Magnetic moments of Ni5Ga3Sn2 (Cmcm)

The starting structure is Materials Project mp-1106177.

VASP relaxed the atoms and the lattice in PBE, with PBE PAW potentials (Ni_pv, Ga_d, Sn_d), a 520 eV cutoff, Gaussian smearing of 0.1 eV and 7×7×2 k-points along the computed cell's own vectors. The spins are collinear and spin–orbit coupling is left out, so no moment has an orbital part. An atom's moment is the part within a sphere round it, so the atoms' moments needn't add up to the cell's.

Computing times, on virtual CPUs of a shared Intel Xeon server
Method | k-points | Work | Runs | Total CPU time
PBE (VASP) | 7×7×2 | 1 cell of 20 atoms, relaxed | 4 | 5.3 h
A total includes any relaxation, mostly from another method's geometry, and further runs for band edges, spin states, other properties or references, whose cells and meshes can differ.

The PBE formation energy is against the pure elements, each relaxed by the same method, and has no fitted corrections. In a test on known compounds, such values lay typically 0.05 eV per atom from measured enthalpies, and over 0.18 in one case of ten. It doesn't show whether the crystal is stable against other compounds.

The crystal is orthorhombic (Cmcm). Its 20-atom cell in JSON:
{"lattice_angstrom": [[2.0544, -6.167, 0.0], [2.0544, 6.167, 0.0], [0.0, 0.0, 11.4815]], "species": ["Ni", "Ni", "Ni", "Ni", "Ni", "Ni", "Ni", "Ni", "Ni", "Ni", "Ga", "Ga", "Ga", "Ga", "Ga", "Ga", "Sn", "Sn", "Sn", "Sn"], "fractional": [[0.3418, 0.6582, 0.8776], [0.6582, 0.3418, 0.1224], [0.3418, 0.6582, 0.6224], [0.6582, 0.3418, 0.3776], [0.9808, 0.0192, 0.8803], [0.0192, 0.9808, 0.1197], [0.9808, 0.0192, 0.6197], [0.0192, 0.9808, 0.3803], [0.1622, 0.8378, 0.75], [0.8378, 0.1622, 0.25], [0.1688, 0.8312, 0.9742], [0.8312, 0.1688, 0.0258], [0.1688, 0.8312, 0.5258], [0.8312, 0.1688, 0.4742], [0.5, 0.5, 0.0], [0.5, 0.5, 0.5], [0.7936, 0.2064, 0.75], [0.2064, 0.7936, 0.25], [0.5337, 0.4663, 0.75], [0.4663, 0.5337, 0.25]]}

Spin moments in μB, in the same order of atoms:
PBE: 0.00 0.00 0.00 0.00 0.00 0.00 0.00 0.00 0.00 0.00 0.00 0.00 0.00 0.00 0.00 0.00 0.00 0.00 0.00 0.00

Net spin moment of the 20-atom cell: PBE gives 0.00 μB
Formation energy: PBE gives −0.320 eV/atom
Volume: PBE gives 14.55 Å³ per atom

In PBE the state given has no atom with a moment of 0.1 μB or more, and no gap or one of under 0.1 eV. Its spins started with sizes of 1.5 μB on Ni. The crystal was first relaxed from a start with parallel spins, and two other patterns of signs were then tried at that geometry. Both ended with much the same moments as the first. An order that wasn't tried may lie lower. The relaxation kept the symmetry of the atoms and their starting spins. Any distortions of under 0.02 Å were then averaged out.